Computed properties of MnVCl4I2 (C2/m)

MnVCl4I2 was derived from VCl2I (Cmcm) by replacing 50% of the V by Cr in an ordered pattern, then replacing Cr by Mn.

Method
We optimised the atoms and lattice with plane-wave r2SCAN+rVV10 in our DFT code, keeping the symmetry. For comparison we relaxed it with rVV10 (our DFT code).

Computing times, on virtual CPUs of a shared Intel Xeon server
Method | k-points | One run
r2SCAN+rVV10 (our DFT code) | 6×6×6 | 2.7 min on 4 CPUs
r2SCAN+rVV10 (VASP) | 6×6×6 | not given
rVV10 (our DFT code) | 6×6×6 | 3.9 min on 2 CPUs
HSE06 (our DFT code) | 6×6×6 | 2.1 min on 12 CPUs
One run is the wall time to compute the 8-atom cell from scratch, at fixed geometry with those k-points, plus any analysis of its bands, orbitals and charges, which differs between methods.

r2SCAN+rVV10 tends to overstate a metal's moments. r2SCAN+rVV10 often misses the gap of magnetic compounds like this one. The formation energy's elemental references include the I2 molecule and antiferromagnetic fcc Mn. The density of states is a broadened average over interpolated bands, and can be 20% or more from the value at the Fermi level itself. The spins were started parallel, and another order may lie lower.

Structure
The crystal is monoclinic (C2/m). Its primitive cell in POSCAR format:
MnVCl4I2
1.0
5.4365 -3.351 0.0734
5.4365 3.351 -0.0734
0 -0.1229 6.1919
Cl Mn V I
4 1 1 2
Direct
0.2772 0.0212 0.252
0.7228 0.9788 0.748
0.0212 0.2772 0.748
0.9788 0.7228 0.252
0 0 0
0 0 0.5
0.6594 0.3406 0.2727
0.3406 0.6594 0.7273

Properties
Formation energy (eV/atom): r2SCAN+rVV10 gives −1.313, rVV10 gives −1.093
Spin moment per atom (μB): r2SCAN+rVV10 gives 0.75, rVV10 gives 0.63
Volume per atom (Å³): r2SCAN+rVV10 gives 28.19, rVV10 gives 27.46
Density of states at E_F (states/eV per atom): r2SCAN+rVV10 gives 0.44, rVV10 gives 0.61

It has no band gap in r2SCAN+rVV10. In VASP, r2SCAN+rVV10 gives a density of states at E_F of 0.56 states/eV per atom. PBEsol+DMFT in the program w2dynamics has no result, as it moved more charge than its fixed density allows.

Stability
At 0 K, rVV10 finds no imaginary vibration at the zone centre.